Tetragonal Ba2Ag from first principles

The starting structure is a calculated one from the Alexandria database (agm001850541).

r2SCAN: meta-GGA DFT (our DFT code), gave the structure
PBEsol: plane-wave DFT (our DFT code), relaxed for itself

Computing times, on virtual CPUs of a shared AMD EPYC server
Method | k-points | One run
r2SCAN (our DFT code) | 9×9×9 | 67 s on 1 CPU
PBEsol (our DFT code) | 9×9×9 | 34 s on 1 CPU
r2SCAN+D4 (VASP) | 9×9×9 | not given
HSE06 (our DFT code) | 7×7×7 | 55 s on 4 CPUs
One run is the wall time to compute the 3-atom cell from scratch, at fixed geometry with those k-points, plus any analysis of its bands, orbitals and charges, which differs between methods.

The plasma energy is the unscreened one, from the bands' slopes on the Fermi surface, which was sampled on a fine grid of its own, and not on the k-mesh. It is not the plasmon's energy, which is shifted by transitions between bands. Among metals that have been measured, Drude fits to optical data mostly come within 10% of such values for simple and noble metals. They are up to about 40% lower for transition metals and their compounds, and lower still for strongly correlated ones. The mean over directions is a root mean square. The resistivity is only the part that phonons cause in a perfect, ordered crystal, by the Boltzmann equation with harmonic phonons and no thermal expansion. In tests, half of 74 compounds measured 1.1 to 2 times r2SCAN's value, or 1.2 to 2.1 times PBEsol's, in part from their defects. A quarter measured more, carbides often several times as much, and a few about a third less than was computed. The mean over directions is the inverse of the mean conductivity, and is near a polycrystal's value.

Property | Method and value
Formation energy (eV/atom) | r2SCAN gives −0.177, PBEsol gives −0.159
Volume per atom (Å³) | r2SCAN gives 43.74, PBEsol gives 40.18
Resistivity from phonons at 300 K (mean over directions), in μΩ cm | r2SCAN gives 43.0, PBEsol gives 38.9
Drude plasma energy (mean over directions), in eV | r2SCAN gives 3.29, PBEsol gives 3.39

It has no band gap in r2SCAN. It has none in HSE06 either.

At 0 K, r2SCAN finds no imaginary vibration in a supercell of 81 atoms.

data_Ba2Ag
_symmetry_space_group_name_H-M 'I4/mmm'
_symmetry_Int_Tables_number 139
_cell_length_a 4.14
_cell_length_b 4.14
_cell_length_c 15.311
_cell_angle_alpha 90
_cell_angle_beta 90
_cell_angle_gamma 90
loop_
_atom_site_label
_atom_site_fract_x
_atom_site_fract_y
_atom_site_fract_z
Ag1 0 0 0
Ba1 0 0 0.3734